Relaxed structures: ZrRhPdAu

In ZrRhPdAu, every Rh atom was replaced by Cu, Ag or Pt. Each began in the structure of ZrRhPdAu, and the atoms and the lattice relaxed within its symmetry.

ZrRhPdAu (Pmmm), relaxed in LDA (VASP):
{"group": "Pmmm", "cell": {"a": 3.785, "b": 3.962, "c": 4.167}, "sites": [["Au", "1g", 0, 0.5, 0.5], ["Pd", "1d", 0.5, 0, 0.5], ["Rh", "1f", 0.5, 0.5, 0], ["Zr", "1a", 0, 0, 0]]}

ZrRhPdAu (Pmmm), relaxed in r2SCAN+SOC (our DFT code):
{"group": "Pmmm", "cell": {"a": 3.834, "b": 4.01, "c": 4.227}, "sites": [["Au", "1g", 0, 0.5, 0.5], ["Pd", "1d", 0.5, 0, 0.5], ["Rh", "1f", 0.5, 0.5, 0], ["Zr", "1a", 0, 0, 0]]}

ZrRhPdAu (Pmmm), relaxed in HSE06 (our DFT code):
{"group": "Pmmm", "cell": {"a": 3.804, "b": 3.995, "c": 4.253}, "sites": [["Au", "1g", 0, 0.5, 0.5], ["Pd", "1d", 0.5, 0, 0.5], ["Rh", "1f", 0.5, 0.5, 0], ["Zr", "1a", 0, 0, 0]]}

ZrRhPdAu (Pmmm), relaxed in vdW-DF-cx (SIESTA):
{"group": "Pmmm", "cell": {"a": 3.82, "b": 4.01, "c": 4.2}, "sites": [["Au", "1g", 0, 0.5, 0.5], ["Pd", "1d", 0.5, 0, 0.5], ["Rh", "1f", 0.5, 0.5, 0], ["Zr", "1a", 0, 0, 0]]}

ZrCuPdAu (Pmmm), unstable to distortion according to a learned potential, relaxed in PBEsol (our DFT code):
{"group": "Pmmm", "cell": {"a": 3.844, "b": 3.869, "c": 4.343}, "sites": [["Au", "1d", 0.5, 0, 0.5], ["Cu", "1g", 0, 0.5, 0.5], ["Pd", "1f", 0.5, 0.5, 0], ["Zr", "1a", 0, 0, 0]]}

ZrCuPdAu (Pmmm), unstable to distortion according to a learned potential, relaxed in LDA (VASP):
{"group": "Pmmm", "cell": {"a": 3.815, "b": 3.824, "c": 4.326}, "sites": [["Au", "1d", 0.5, 0, 0.5], ["Cu", "1g", 0, 0.5, 0.5], ["Pd", "1f", 0.5, 0.5, 0], ["Zr", "1a", 0, 0, 0]]}

ZrCuPdAu (Pmmm), unstable to distortion according to a learned potential, relaxed in r2SCAN+SOC (our DFT code):
{"group": "Pmmm", "cell": {"a": 3.811, "b": 3.964, "c": 4.373}, "sites": [["Au", "1d", 0.5, 0, 0.5], ["Cu", "1g", 0, 0.5, 0.5], ["Pd", "1f", 0.5, 0.5, 0], ["Zr", "1a", 0, 0, 0]]}

ZrCuPdAu (Pmmm), unstable to distortion according to a learned potential, relaxed in vdW-DF-cx (SIESTA):
{"group": "Pmmm", "cell": {"a": 3.735, "b": 3.998, "c": 4.368}, "sites": [["Au", "1d", 0.5, 0, 0.5], ["Cu", "1g", 0, 0.5, 0.5], ["Pd", "1f", 0.5, 0.5, 0], ["Zr", "1a", 0, 0, 0]]}

ZrAgPdAu (Pmmm), unstable to distortion according to a learned potential, relaxed in PBEsol (our DFT code):
{"group": "Pmmm", "cell": {"a": 3.239, "b": 4.547, "c": 4.738}, "sites": [["Ag", "1g", 0, 0.5, 0.5], ["Au", "1d", 0.5, 0, 0.5], ["Pd", "1f", 0.5, 0.5, 0], ["Zr", "1a", 0, 0, 0]]}

ZrAgPdAu (Pmmm), unstable to distortion according to a learned potential, relaxed in LDA (VASP):
{"group": "Pmmm", "cell": {"a": 3.211, "b": 4.503, "c": 4.708}, "sites": [["Ag", "1g", 0, 0.5, 0.5], ["Au", "1d", 0.5, 0, 0.5], ["Pd", "1f", 0.5, 0.5, 0], ["Zr", "1a", 0, 0, 0]]}

ZrAgPdAu (Pmmm), unstable to distortion according to a learned potential, relaxed in r2SCAN+SOC (our DFT code):
{"group": "Pmmm", "cell": {"a": 3.219, "b": 4.649, "c": 4.792}, "sites": [["Ag", "1g", 0, 0.5, 0.5], ["Au", "1d", 0.5, 0, 0.5], ["Pd", "1f", 0.5, 0.5, 0], ["Zr", "1a", 0, 0, 0]]}

ZrAgPdAu (Pmmm), unstable to distortion according to a learned potential, relaxed in HSE06 (our DFT code):
{"group": "Pmmm", "cell": {"a": 3.235, "b": 4.617, "c": 4.83}, "sites": [["Ag", "1g", 0, 0.5, 0.5], ["Au", "1d", 0.5, 0, 0.5], ["Pd", "1f", 0.5, 0.5, 0], ["Zr", "1a", 0, 0, 0]]}

ZrAgPdAu (Pmmm), unstable to distortion according to a learned potential, relaxed in vdW-DF-cx (SIESTA):
{"group": "Pmmm", "cell": {"a": 3.271, "b": 4.551, "c": 4.716}, "sites": [["Ag", "1g", 0, 0.5, 0.5], ["Au", "1d", 0.5, 0, 0.5], ["Pd", "1f", 0.5, 0.5, 0], ["Zr", "1a", 0, 0, 0]]}

ZrPtPdAu (Pmmm), unstable to distortion according to a learned potential, relaxed in PBEsol (our DFT code):
{"group": "Pmmm", "cell": {"a": 3.957, "b": 3.963, "c": 4.234}, "sites": [["Au", "1g", 0, 0.5, 0.5], ["Pd", "1d", 0.5, 0, 0.5], ["Pt", "1f", 0.5, 0.5, 0], ["Zr", "1a", 0, 0, 0]]}

ZrPtPdAu (Pmmm), unstable to distortion according to a learned potential, relaxed in LDA (VASP):
{"group": "Pmmm", "cell": {"a": 3.924, "b": 3.941, "c": 4.215}, "sites": [["Au", "1d", 0.5, 0, 0.5], ["Pd", "1g", 0, 0.5, 0.5], ["Pt", "1f", 0.5, 0.5, 0], ["Zr", "1a", 0, 0, 0]]}

ZrPtPdAu (Pmmm), unstable to distortion according to a learned potential, relaxed in r2SCAN+SOC (our DFT code):
{"group": "Pmmm", "cell": {"a": 3.983, "b": 3.987, "c": 4.266}, "sites": [["Au", "1g", 0, 0.5, 0.5], ["Pd", "1d", 0.5, 0, 0.5], ["Pt", "1f", 0.5, 0.5, 0], ["Zr", "1a", 0, 0, 0]]}

ZrPtPdAu (Pmmm), unstable to distortion according to a learned potential, relaxed in HSE06 (our DFT code) (doubtful: it relaxed to a cell whose proportions differ from the given one's by over 8%):
{"group": "Pmmm", "cell": {"a": 3.826, "b": 4.191, "c": 4.203}, "sites": [["Au", "1g", 0, 0.5, 0.5], ["Pd", "1f", 0.5, 0.5, 0], ["Pt", "1d", 0.5, 0, 0.5], ["Zr", "1a", 0, 0, 0]]}

ZrPtPdAu (Pmmm), unstable to distortion according to a learned potential, relaxed in vdW-DF-cx (SIESTA):
{"group": "Pmmm", "cell": {"a": 3.929, "b": 4.021, "c": 4.234}, "sites": [["Au", "1g", 0, 0.5, 0.5], ["Pd", "1d", 0.5, 0, 0.5], ["Pt", "1f", 0.5, 0.5, 0], ["Zr", "1a", 0, 0, 0]]}

ZrAgPdAu (Pmmm), held on the lattice of ZrRhPdAu, relaxed in r2SCAN (our DFT code):
{"group": "Pmmm", "cell": {"a": 3.832, "b": 4.014, "c": 4.233}, "sites": [["Ag", "1f", 0.5, 0.5, 0], ["Au", "1g", 0, 0.5, 0.5], ["Pd", "1d", 0.5, 0, 0.5], ["Zr", "1a", 0, 0, 0]]}

ZrAgPdAu (Pmmm), held on the lattice of ZrRhPdAu, relaxed in PBEsol (our DFT code):
{"group": "Pmmm", "cell": {"a": 3.811, "b": 3.989, "c": 4.191}, "sites": [["Ag", "1f", 0.5, 0.5, 0], ["Au", "1g", 0, 0.5, 0.5], ["Pd", "1d", 0.5, 0, 0.5], ["Zr", "1a", 0, 0, 0]]}

ZrAgPdAu (Pmmm), held on the lattice of ZrRhPdAu, relaxed in LDA (VASP):
{"group": "Pmmm", "cell": {"a": 3.785, "b": 3.962, "c": 4.167}, "sites": [["Ag", "1f", 0.5, 0.5, 0], ["Au", "1g", 0, 0.5, 0.5], ["Pd", "1d", 0.5, 0, 0.5], ["Zr", "1a", 0, 0, 0]]}

ZrAgPdAu (Pmmm), held on the lattice of ZrRhPdAu, relaxed in r2SCAN+SOC (our DFT code):
{"group": "Pmmm", "cell": {"a": 3.834, "b": 4.01, "c": 4.227}, "sites": [["Ag", "1f", 0.5, 0.5, 0], ["Au", "1g", 0, 0.5, 0.5], ["Pd", "1d", 0.5, 0, 0.5], ["Zr", "1a", 0, 0, 0]]}

ZrAgPdAu (Pmmm), held on the lattice of ZrRhPdAu, relaxed in HSE06 (our DFT code):
{"group": "Pmmm", "cell": {"a": 3.804, "b": 3.995, "c": 4.253}, "sites": [["Ag", "1f", 0.5, 0.5, 0], ["Au", "1g", 0, 0.5, 0.5], ["Pd", "1d", 0.5, 0, 0.5], ["Zr", "1a", 0, 0, 0]]}

ZrAgPdAu (Pmmm), held on the lattice of ZrRhPdAu, relaxed in vdW-DF-cx (SIESTA):
{"group": "Pmmm", "cell": {"a": 3.82, "b": 4.01, "c": 4.2}, "sites": [["Ag", "1f", 0.5, 0.5, 0], ["Au", "1g", 0, 0.5, 0.5], ["Pd", "1d", 0.5, 0, 0.5], ["Zr", "1a", 0, 0, 0]]}
